Relaxed structures: ScPb2TaO6

In ScPb2TaO6, one Pb atom in 8 was replaced by Cu or In. All runs used one cell of 40 atoms, in which the atoms and the lattice relaxed.

Cu substituting for Pb in ScPb2TaO6 (Amm2), 1 in 8, spin-polarized, relaxed in PBEsol:
40
Lattice="5.8203 5.7033 -0.0055 5.8203 -5.7033 -0.0055 0.0075 5.7033 -8.0097" pbc="T T T"
Ta 5.933 2.9 -7.97
Ta 5.933 8.506 -7.97
O 7.202 1.478 -7.88
O 7.202 9.929 -7.88
O 7.148 4.372 -7.565
O 7.148 7.035 -7.565
O 5.386 2.66 -6.113
O 2.834 5.703 -6.09
O 9.089 5.703 -6.094
O 5.386 8.746 -6.113
Cu 6.817 5.703 -5.964
Pb 6.102 0 -5.928
Pb 3.028 2.785 -5.781
Pb 8.848 2.919 -5.787
O 7.067 4.43 -4.492
O 7.067 6.977 -4.492
O 7.142 -1.386 -4.079
O 7.142 1.386 -4.079
Sc 5.785 2.876 -4.072
Sc 5.785 8.53 -4.072
Sc 2.91 0 -3.967
Sc 8.715 0 -4.035
O 4.139 1.576 -3.873
O 9.959 4.128 -3.878
O 10.087 1.443 -3.679
O 4.267 4.26 -3.674
Pb 5.82 5.703 -2.431
Pb 5.992 0 -2.319
Pb 8.966 2.834 -2.13
Pb 3.146 2.869 -2.125
O 5.892 -2.749 -1.897
O 2.559 0 -1.921
O 8.276 0 -1.851
O 5.892 2.749 -1.897
O 10.099 1.447 -0.265
O 4.279 4.257 -0.26
O 4.263 -1.439 -0.106
O 4.263 1.439 -0.106
Ta 3.02 0 -0.017
Ta 8.901 0 -0.012

In substituting for Pb in ScPb2TaO6 (Amm2), 1 in 8, spin-polarized, relaxed in PBEsol:
40
Lattice="5.8454 5.7591 0.0042 5.8454 -5.7591 0.0042 -0.0058 5.7591 -8.0735" pbc="T T T"
O 7.179 1.436 -8.06
Ta 5.965 2.889 -8.063
Ta 5.965 8.629 -8.063
O 7.179 10.082 -8.06
O 7.188 4.328 -8.048
O 7.188 7.19 -8.048
O 2.685 5.759 -6.154
O 5.588 2.849 -6.148
O 8.549 5.759 -6.137
O 5.588 8.669 -6.148
Pb 6.146 0 -5.855
Pb 3.221 2.887 -5.825
Pb 9.066 2.872 -5.821
In 6.35 5.759 -5.746
O 7.129 4.435 -4.094
Sc 2.945 5.759 -4.054
O 7.129 7.083 -4.094
O 7.136 -1.342 -4.041
Sc 2.967 0 -4
O 7.136 1.342 -4.041
O 4.22 1.539 -4.018
O 10.048 1.552 -4.001
Sc 0.011 2.876 -4.049
Sc 5.856 2.883 -4.044
O 4.202 4.207 -4.006
O 10.065 4.22 -4.014
Pb 6.151 0 -2.254
Pb 3.245 2.904 -2.203
Pb 9.091 2.855 -2.199
Pb 6.134 5.759 -2.219
O 5.636 -2.895 -1.924
O 2.66 0 -1.923
O 8.524 0 -1.925
O 5.636 2.895 -1.924
O 4.261 -1.453 -0.024
O 10.106 -1.442 -0.018
Ta 3.054 0 0.002
Ta 8.884 0 -0.002
O 10.106 1.442 -0.018
O 4.261 1.453 -0.024
